Crystal record: GdY2Fe9 (R3m)

This crystal was derived from YFe3 (R-3m) by replacing 33.3% of the Y by Gd in an ordered pattern.

We optimised the atoms and lattice with plane-wave PBE in VASP, keeping the symmetry. We then ran r2SCAN (VASP) on the result. For comparison we relaxed it with the machine-learned potential SevenNet-l3i5.

Computing times, on virtual CPUs of a shared server
Method | k-points | One run
PBE (VASP) | 7×7×7 | 15 min on 16 CPUs
r2SCAN (VASP) | 7×7×7 | 17 min on 16 CPUs
SevenNet-l3i5 | n/a | under 1 s on 1 CPU
One run is the wall time to compute the 12-atom cell from scratch, at fixed geometry with those k-points, plus any analysis of its bands, orbitals and charges, which differs between methods.

The density of states is a broadened average over interpolated bands, and can be 20% or more from the value at the Fermi level itself. PBE: Without U the 4f levels lie too near the Fermi level. r2SCAN: Without U the 4f levels lie too near the Fermi level. The spins were started parallel, and another order may lie lower.

Formation energy (eV/atom): PBE gives −0.039, SevenNet-l3i5 gives −0.120
Spin moment per atom (μB): PBE gives 2.02, r2SCAN gives 2.24
Volume per atom (Å³): PBE gives 15.21, SevenNet-l3i5 gives 15.42
Bulk modulus (GPa): SevenNet-l3i5 gives 100
Density of states within 0.4 eV of E_F (states/eV per atom): PBE gives 1.07, r2SCAN gives 0.79

It has no band gap in PBE, and the states at the Fermi level are mainly Fe d.

At 0 K, SevenNet-l3i5 finds no imaginary vibration in a supercell of 48 atoms.

data_GdY2Fe9
_symmetry_space_group_name_H-M 'R3m'
_symmetry_Int_Tables_number 160
_cell_length_a 5.093
_cell_length_b 5.093
_cell_length_c 24.382
_cell_angle_alpha 90
_cell_angle_beta 90
_cell_angle_gamma 120
loop_
_atom_site_label
_atom_site_fract_x
_atom_site_fract_y
_atom_site_fract_z
Fe1 0.0018 0.5009 0.081
Fe2 0.1671 0.3342 0.2524
Fe3 0 0 0.3327
Fe4 0 0 0.6673
Fe5 0 0 0.5003
Gd1 0 0 0.1417
Y1 0 0 0.8581
Y2 0 0 0.9996